Relaxed structures: CaOBr

In a sheet of CaOBr, one Br atom in 8 was replaced by Cl, Se or Te. All runs used one cell of 24 atoms, in which the atoms and the in-plane lattice relaxed.

A sheet of CaOBr, relaxed in HSE06:
24
Lattice="7.7659 -0.0012 0 -2.6798 7.2889 0 0 0 19.1444" pbc="T T F"
Br 3.04 0.588 6.531
Br 6.923 0.587 6.531
Br 1.7 4.232 6.531
Br 5.583 4.231 6.531
Ca -0.202 2.85 8.159
Ca 3.681 2.849 8.159
Ca -1.541 6.494 8.159
Ca 2.342 6.494 8.159
O 0.85 1.219 9.572
O 4.733 1.218 9.572
O 1.693 2.425 9.572
O 5.576 2.425 9.572
O -0.489 4.863 9.572
O 3.394 4.862 9.572
O 0.353 6.07 9.572
O 4.236 6.069 9.572
Ca 2.745 0.794 10.985
Ca 6.628 0.793 10.985
Ca 1.405 4.438 10.985
Ca 5.288 4.438 10.985
Br -0.497 3.056 12.613
Br 3.386 3.056 12.613
Br -1.837 6.701 12.613
Br 2.046 6.7 12.613

A sheet of CaOBr, relaxed in PBEsol:
24
Lattice="7.6686 0.0024 0 -2.6428 7.1989 0 0 0 19.1444" pbc="T T F"
Br 2.995 0.587 6.543
Br 6.829 0.588 6.543
Br 1.674 4.186 6.543
Br 5.508 4.188 6.543
Ca -0.196 2.814 8.166
Ca 3.639 2.815 8.166
Ca -1.517 6.413 8.166
Ca 2.317 6.414 8.166
O 0.832 1.192 9.572
O 4.666 1.193 9.572
O 1.681 2.409 9.572
O 5.515 2.41 9.572
O -0.49 4.791 9.572
O 3.345 4.792 9.572
O 0.36 6.008 9.572
O 4.194 6.009 9.572
Ca 2.709 0.787 10.979
Ca 6.543 0.788 10.979
Ca 1.387 4.386 10.979
Ca 5.222 4.387 10.979
Br -0.482 3.014 12.601
Br 3.352 3.015 12.601
Br -1.804 6.613 12.601
Br 2.031 6.614 12.601

A sheet of CaOBr, relaxed in r2SCAN:
24
Lattice="7.7454 -0.0015 0 -2.673 7.2695 0 0 0 19.1444" pbc="T T F"
Br 3.027 0.59 6.534
Br 6.899 0.589 6.534
Br 1.69 4.225 6.534
Br 5.563 4.224 6.534
Ca -0.199 2.841 8.16
Ca 3.674 2.84 8.16
Ca -1.536 6.476 8.16
Ca 2.337 6.475 8.16
O 0.84 1.204 9.572
O 4.713 1.203 9.572
O 1.696 2.431 9.572
O 5.569 2.43 9.572
O -0.497 4.838 9.572
O 3.376 4.838 9.572
O 0.36 6.065 9.572
O 4.232 6.065 9.572
Ca 2.735 0.793 10.985
Ca 6.608 0.792 10.985
Ca 1.399 4.428 10.985
Ca 5.271 4.427 10.985
Br -0.49 3.044 12.61
Br 3.382 3.043 12.61
Br -1.827 6.679 12.61
Br 2.046 6.678 12.61

A sheet of CaOBr, relaxed in r2SCAN+rVV10:
24
Lattice="7.6995 -0.0007 0 -2.6564 7.2268 0 0 0 19.1444" pbc="T T F"
Br 3.003 0.591 6.534
Br 6.852 0.591 6.534
Br 1.674 4.204 6.534
Br 5.524 4.204 6.534
Ca -0.2 2.826 8.161
Ca 3.65 2.826 8.161
Ca -1.528 6.44 8.161
Ca 2.321 6.439 8.161
O 0.833 1.193 9.572
O 4.683 1.193 9.572
O 1.689 2.42 9.572
O 5.538 2.419 9.572
O -0.495 4.807 9.572
O 3.354 4.807 9.572
O 0.36 6.033 9.572
O 4.21 6.033 9.572
Ca 2.722 0.787 10.983
Ca 6.572 0.787 10.983
Ca 1.394 4.4 10.983
Ca 5.243 4.4 10.983
Br -0.481 3.022 12.61
Br 3.369 3.022 12.61
Br -1.809 6.636 12.61
Br 2.04 6.635 12.61

Cl substituting for Br in a sheet of CaOBr, 1 in 8, relaxed in HSE06:
24
Lattice="7.7479 -0.0018 0 -2.6741 7.2718 0 0 0 19.1444" pbc="T T F"
Br 3.035 0.585 6.534
Br 6.906 0.585 6.534
Br 1.696 4.223 6.534
Br 5.569 4.222 6.531
Ca -0.202 2.844 8.164
Ca 3.671 2.843 8.164
Ca -1.539 6.48 8.164
Ca 2.338 6.477 8.172
O 0.848 1.214 9.582
O 4.72 1.209 9.584
O 1.69 2.42 9.582
O 5.557 2.418 9.572
O 3.386 4.848 9.589
O -0.49 4.856 9.572
O 0.356 6.059 9.584
O 4.228 6.055 9.589
Ca 2.743 0.788 10.99
Ca 6.616 0.806 11.002
Ca 1.389 4.419 11.002
Ca 5.282 4.422 10.998
Cl -0.504 3.055 12.388
Br 3.377 3.043 12.636
Br -1.829 6.688 12.636
Br 2.045 6.681 12.63

Cl substituting for Br in a sheet of CaOBr, 1 in 8, relaxed in PBEsol:
24
Lattice="7.6517 0.002 0 -2.6374 7.1828 0 0 0 19.1444" pbc="T T F"
Br 2.99 0.584 6.546
Br 6.813 0.586 6.546
Br 1.67 4.178 6.546
Br 5.494 4.179 6.544
Ca -0.196 2.808 8.17
Ca 3.629 2.809 8.171
Ca -1.515 6.4 8.171
Ca 2.314 6.398 8.177
O 0.829 1.188 9.582
O 4.654 1.185 9.583
O 1.679 2.404 9.582
O 5.499 2.404 9.572
O -0.49 4.784 9.572
O 3.337 4.779 9.589
O 0.362 5.998 9.583
O 4.187 5.996 9.589
Ca 2.708 0.781 10.984
Ca 6.532 0.801 10.996
Ca 1.371 4.368 10.996
Ca 5.216 4.373 10.992
Cl -0.49 3.013 12.38
Br 3.343 3.002 12.622
Br -1.795 6.602 12.622
Br 2.03 6.597 12.617

Cl substituting for Br in a sheet of CaOBr, 1 in 8, relaxed in r2SCAN:
24
Lattice="7.7262 -0.0009 0 -2.6658 7.2517 0 0 0 19.1444" pbc="T T F"
Br 3.02 0.588 6.536
Br 6.881 0.588 6.537
Br 1.685 4.216 6.537
Br 5.548 4.215 6.535
Ca -0.199 2.835 8.165
Ca 3.663 2.834 8.164
Ca -1.532 6.461 8.164
Ca 2.334 6.458 8.171
O 0.838 1.199 9.582
O 4.699 1.195 9.583
O 1.694 2.426 9.582
O 5.551 2.424 9.573
O -0.496 4.831 9.573
O 3.369 4.823 9.589
O 0.363 6.055 9.583
O 4.225 6.051 9.589
Ca 2.733 0.788 10.99
Ca 6.595 0.805 11.002
Ca 1.384 4.41 11.002
Ca 5.266 4.412 10.997
Cl -0.496 3.042 12.387
Br 3.374 3.031 12.632
Br -1.817 6.665 12.632
Br 2.045 6.66 12.627

Cl substituting for Br in a sheet of CaOBr, 1 in 8, relaxed in r2SCAN+rVV10:
24
Lattice="7.6806 0.001 0 -2.6483 7.2096 0 0 0 19.1444" pbc="T T F"
Br 2.996 0.59 6.536
Br 6.833 0.59 6.536
Br 1.671 4.197 6.536
Br 5.51 4.197 6.534
Ca -0.2 2.82 8.166
Ca 3.64 2.821 8.166
Ca -1.524 6.425 8.166
Ca 2.319 6.423 8.173
O 0.831 1.189 9.582
O 4.669 1.187 9.583
O 1.686 2.415 9.582
O 5.521 2.414 9.573
O -0.494 4.8 9.573
O 3.348 4.794 9.589
O 0.364 6.023 9.583
O 4.204 6.02 9.589
Ca 2.72 0.783 10.988
Ca 6.559 0.8 11
Ca 1.379 4.383 11
Ca 5.238 4.386 10.997
Cl -0.486 3.02 12.391
Br 3.361 3.009 12.632
Br -1.798 6.623 12.632
Br 2.041 6.617 12.627

Se substituting for Br in a sheet of CaOBr, 1 in 8, spin-polarized, relaxed in HSE06:
24
Lattice="7.7409 0.0168 0 -2.6543 7.2716 0 0 0 19.1444" pbc="T T F"
Br 3.023 0.6 6.514
Br 6.89 0.613 6.517
Br 1.69 4.237 6.517
Br 5.563 4.246 6.524
Ca 3.663 2.856 8.144
Ca -1.529 6.493 8.144
Ca -0.195 2.846 8.154
Ca 2.349 6.49 8.151
O 0.846 1.221 9.573
O 4.712 1.229 9.56
O 1.689 2.429 9.573
O 5.555 2.434 9.558
O -0.48 4.862 9.558
O 3.393 4.863 9.563
O 0.36 6.069 9.56
O 4.236 6.071 9.563
Ca 5.292 4.435 10.932
Ca 2.742 0.796 10.972
Ca 6.587 0.827 11.004
Ca 1.385 4.448 11.004
Br 3.417 3.054 12.608
Br -1.799 6.655 12.608
Br 2.053 6.696 12.62
Se -0.403 2.991 12.809

Se substituting for Br in a sheet of CaOBr, 1 in 8, spin-polarized, relaxed in PBEsol:
24
Lattice="7.6228 0.0226 0 -2.6081 7.1628 0 0 0 19.1444" pbc="T T F"
Br 2.971 0.598 6.516
Br 6.775 0.615 6.523
Br 1.659 4.184 6.523
Br 5.474 4.194 6.524
Ca 3.614 2.815 8.145
Ca -1.497 6.393 8.145
Ca -0.19 2.804 8.155
Ca 2.319 6.395 8.158
O 0.829 1.188 9.566
O 4.63 1.202 9.56
O 1.678 2.405 9.566
O 5.48 2.416 9.558
O -0.478 4.778 9.558
O 3.338 4.779 9.569
O 0.368 5.995 9.56
O 4.188 5.996 9.569
Ca 2.697 0.789 10.975
Ca 6.496 0.825 10.988
Ca 1.365 4.373 10.988
Ca 5.214 4.375 10.951
Br 3.363 2.998 12.63
Br -1.755 6.564 12.63
Br 2.045 6.587 12.604
Se -0.409 2.957 12.772

Se substituting for Br in a sheet of CaOBr, 1 in 8, spin-polarized, relaxed in r2SCAN:
24
Lattice="7.7171 0.0166 0 -2.6462 7.2492 0 0 0 19.1444" pbc="T T F"
Br 3.01 0.6 6.515
Br 6.865 0.617 6.52
Br 1.678 4.226 6.52
Br 5.54 4.237 6.527
Ca 3.653 2.845 8.144
Ca -1.521 6.472 8.144
Ca -0.194 2.837 8.157
Ca 2.344 6.467 8.151
O 0.836 1.205 9.573
O 4.689 1.212 9.559
O 1.693 2.432 9.573
O 5.545 2.437 9.559
O -0.486 4.837 9.559
O 3.374 4.835 9.564
O 0.368 6.063 9.559
O 4.232 6.063 9.564
Ca 5.273 4.424 10.936
Ca 2.732 0.795 10.974
Ca 6.567 0.827 11.001
Ca 1.379 4.433 11.001
Br 3.409 3.04 12.611
Br -1.788 6.633 12.611
Br 2.054 6.67 12.615
Se -0.404 2.983 12.796

Se substituting for Br in a sheet of CaOBr, 1 in 8, spin-polarized, relaxed in r2SCAN+rVV10:
24
Lattice="7.6708 0.018 0 -2.629 7.2063 0 0 0 19.1444" pbc="T T F"
Br 2.985 0.603 6.514
Br 6.816 0.618 6.519
Br 1.662 4.208 6.519
Br 5.501 4.218 6.525
Ca 3.63 2.831 8.145
Ca -1.514 6.435 8.145
Ca -0.195 2.822 8.156
Ca 2.328 6.432 8.152
O 0.83 1.194 9.573
O 4.659 1.203 9.559
O 1.686 2.421 9.573
O 5.515 2.427 9.558
O -0.484 4.805 9.558
O 3.353 4.804 9.566
O 0.37 6.03 9.559
O 4.21 6.032 9.566
Ca 5.245 4.397 10.939
Ca 2.72 0.788 10.972
Ca 6.532 0.821 10.999
Ca 1.374 4.404 10.999
Br 3.394 3.016 12.614
Br -1.768 6.592 12.614
Br 2.052 6.625 12.615
Se -0.398 2.964 12.795

Te substituting for Br in a sheet of CaOBr, 1 in 8, spin-polarized, relaxed in HSE06:
24
Lattice="7.7603 0.0152 0 -2.6625 7.2893 0 0 0 19.1444" pbc="T T F"
Br 3.031 0.6 6.51
Br 6.91 0.612 6.511
Br 1.696 4.245 6.511
Br 5.579 4.253 6.519
Ca -0.195 2.851 8.144
Ca 3.674 2.862 8.135
Ca -1.533 6.506 8.135
Ca 2.352 6.505 8.139
O 4.728 1.237 9.546
O 3.401 4.876 9.547
O 0.356 6.077 9.546
O 4.243 6.083 9.547
O 0.849 1.225 9.56
O 1.692 2.433 9.56
O 5.574 2.44 9.553
O -0.481 4.868 9.553
Ca 5.299 4.449 10.919
Ca 2.747 0.799 10.96
Ca 6.604 0.819 10.986
Ca 1.396 4.46 10.986
Br 3.422 3.063 12.586
Br -1.808 6.673 12.586
Br 2.055 6.712 12.594
Te -0.418 3.007 13.1

Te substituting for Br in a sheet of CaOBr, 1 in 8, spin-polarized, relaxed in r2SCAN:
24
Lattice="7.7393 0.0161 0 -2.6544 7.2699 0 0 0 19.1444" pbc="T T F"
Br 3.017 0.603 6.514
Br 6.884 0.614 6.516
Br 1.686 4.239 6.516
Br 5.56 4.246 6.522
Ca -0.192 2.842 8.144
Ca 3.668 2.854 8.136
Ca -1.525 6.486 8.136
Ca 2.348 6.487 8.142
O 4.707 1.222 9.545
O 3.384 4.851 9.549
O 0.364 6.074 9.545
O 4.241 6.08 9.549
O 0.84 1.209 9.558
O 1.698 2.437 9.558
O 5.567 2.445 9.553
O -0.487 4.844 9.553
Ca 5.281 4.441 10.923
Ca 2.739 0.797 10.959
Ca 6.588 0.82 10.981
Ca 1.39 4.446 10.981
Br 3.415 3.049 12.586
Br -1.796 6.656 12.586
Br 2.061 6.688 12.586
Te -0.419 3.001 13.092

Te substituting for Br in a sheet of CaOBr, 1 in 8, spin-polarized, relaxed in r2SCAN+rVV10:
24
Lattice="7.6935 0.0142 0 -2.6404 7.2263 0 0 0 19.1444" pbc="T T F"
Br 2.993 0.603 6.513
Br 6.838 0.612 6.514
Br 1.67 4.217 6.514
Br 5.52 4.223 6.518
Ca -0.194 2.827 8.144
Ca 3.643 2.838 8.137
Ca -1.521 6.448 8.137
Ca 2.329 6.45 8.144
O 4.678 1.21 9.545
O 0.364 6.038 9.545
O 0.833 1.198 9.559
O 1.69 2.425 9.559
O 5.537 2.434 9.553
O -0.489 4.81 9.553
O 3.36 4.817 9.55
O 4.217 6.045 9.55
Ca 5.25 4.411 10.926
Ca 2.729 0.787 10.956
Ca 6.554 0.813 10.979
Ca 1.383 4.414 10.979
Br 3.397 3.024 12.59
Br -1.78 6.615 12.59
Br 2.055 6.641 12.586
Te -0.418 2.983 13.09
